Relaxed structures: CsPbBr3

In CsPbBr3, every Cs atom was replaced by K, Rb or Tl. Each began in the structure of CsPbBr3, and the atoms and the lattice relaxed within its symmetry.

KPbBr3 (Pm-3m), unstable to distortion according to a learned potential, relaxed in PBEsol (Quantum ESPRESSO):
{"group": "Pm-3m", "cell": {"a": 5.86}, "sites": [["Br", "3d", 0, 0, 0.5], ["K", "1b", 0.5, 0.5, 0.5], ["Pb", "1a", 0, 0, 0]]}

RbPbBr3 (Pm-3m), held on the lattice of CsPbBr3, relaxed in PBEsol (Quantum ESPRESSO):
{"group": "Pm-3m", "cell": {"a": 5.883}, "sites": [["Br", "3d", 0, 0, 0.5], ["Pb", "1a", 0, 0, 0], ["Rb", "1b", 0.5, 0.5, 0.5]]}
